Relaxed structures: BN

Biaxial strain was applied to BN in the (0001) plane. Positive strain is tensile. The atoms and the rest of the lattice relaxed, so that the only stress is the imposed one.

BN (P-6m2), relaxed in LDA (GPAW):
{"group": "P-6m2", "cell": {"a": 2.488, "c": 6.341}, "sites": [["B", "1a", 0, 0, 0], ["B", "1d", "1/3", "2/3", 0.5], ["N", "1c", "1/3", "2/3", 0], ["N", "1f", "2/3", "1/3", 0.5]]}

BN (P-6m2), relaxed in vdW-DF (SIESTA):
{"group": "P-6m2", "cell": {"a": 2.533, "c": 6.834}, "sites": [["B", "1a", 0, 0, 0], ["B", "1d", "1/3", "2/3", 0.5], ["N", "1c", "1/3", "2/3", 0], ["N", "1f", "2/3", "1/3", 0.5]]}

BN (P-6m2), +1.5% biaxial strain in the (0001) plane, relaxed in r2SCAN+rVV10 (VASP):
{"group": "P-6m2", "cell": {"a": 2.54, "c": 6.456}, "sites": [["B", "1a", 0, 0, 0], ["B", "1d", "1/3", "2/3", 0.5], ["N", "1c", "1/3", "2/3", 0], ["N", "1f", "2/3", "1/3", 0.5]]}

BN (P-6m2), +1.5% biaxial strain in the (0001) plane, relaxed in vdW-DF (SIESTA):
{"group": "P-6m2", "cell": {"a": 2.571, "c": 6.864}, "sites": [["B", "1a", 0, 0, 0], ["B", "1d", "1/3", "2/3", 0.5], ["N", "1c", "1/3", "2/3", 0], ["N", "1f", "2/3", "1/3", 0.5]]}

BN (P-6m2), +3% biaxial strain in the (0001) plane, relaxed in vdW-DF (SIESTA):
{"group": "P-6m2", "cell": {"a": 2.609, "c": 6.895}, "sites": [["B", "1a", 0, 0, 0], ["B", "1d", "1/3", "2/3", 0.5], ["N", "1c", "1/3", "2/3", 0], ["N", "1f", "2/3", "1/3", 0.5]]}

BN (P-6m2), +4.5% biaxial strain in the (0001) plane, relaxed in r2SCAN+rVV10 (VASP):
{"group": "P-6m2", "cell": {"a": 2.615, "c": 6.457}, "sites": [["B", "1a", 0, 0, 0], ["B", "1d", "1/3", "2/3", 0.5], ["N", "1c", "1/3", "2/3", 0], ["N", "1f", "2/3", "1/3", 0.5]]}

BN (P-6m2), +4.5% biaxial strain in the (0001) plane, relaxed in rev-vdW-DF2 (VASP):
{"group": "P-6m2", "cell": {"a": 2.624, "c": 6.475}, "sites": [["B", "1a", 0, 0, 0], ["B", "1d", "1/3", "2/3", 0.5], ["N", "1c", "1/3", "2/3", 0], ["N", "1f", "2/3", "1/3", 0.5]]}

BN (P-6m2), +4.5% biaxial strain in the (0001) plane, relaxed in LDA (GPAW):
{"group": "P-6m2", "cell": {"a": 2.6, "c": 6.318}, "sites": [["B", "1a", 0, 0, 0], ["B", "1d", "1/3", "2/3", 0.5], ["N", "1c", "1/3", "2/3", 0], ["N", "1f", "2/3", "1/3", 0.5]]}

BN (P-6m2), +4.5% biaxial strain in the (0001) plane, relaxed in vdW-DF (SIESTA):
{"group": "P-6m2", "cell": {"a": 2.647, "c": 6.896}, "sites": [["B", "1a", 0, 0, 0], ["B", "1d", "1/3", "2/3", 0.5], ["N", "1c", "1/3", "2/3", 0], ["N", "1f", "2/3", "1/3", 0.5]]}

BN (P-6m2), +4.5% biaxial strain in the (0001) plane, other dimensions held, relaxed in r2SCAN+rVV10 (VASP):
{"group": "P-6m2", "cell": {"a": 2.615, "c": 6.45}, "sites": [["B", "1a", 0, 0, 0], ["B", "1d", "1/3", "2/3", 0.5], ["N", "1c", "1/3", "2/3", 0], ["N", "1f", "2/3", "1/3", 0.5]]}

BN (P-6m2), +4.5% biaxial strain in the (0001) plane, other dimensions held, relaxed in rev-vdW-DF2 (VASP):
{"group": "P-6m2", "cell": {"a": 2.624, "c": 6.478}, "sites": [["B", "1a", 0, 0, 0], ["B", "1d", "1/3", "2/3", 0.5], ["N", "1c", "1/3", "2/3", 0], ["N", "1f", "2/3", "1/3", 0.5]]}

BN (P-6m2), +4.5% biaxial strain in the (0001) plane, other dimensions held, relaxed in vdW-DF (SIESTA):
{"group": "P-6m2", "cell": {"a": 2.647, "c": 6.834}, "sites": [["B", "1a", 0, 0, 0], ["B", "1d", "1/3", "2/3", 0.5], ["N", "1c", "1/3", "2/3", 0], ["N", "1f", "2/3", "1/3", 0.5]]}
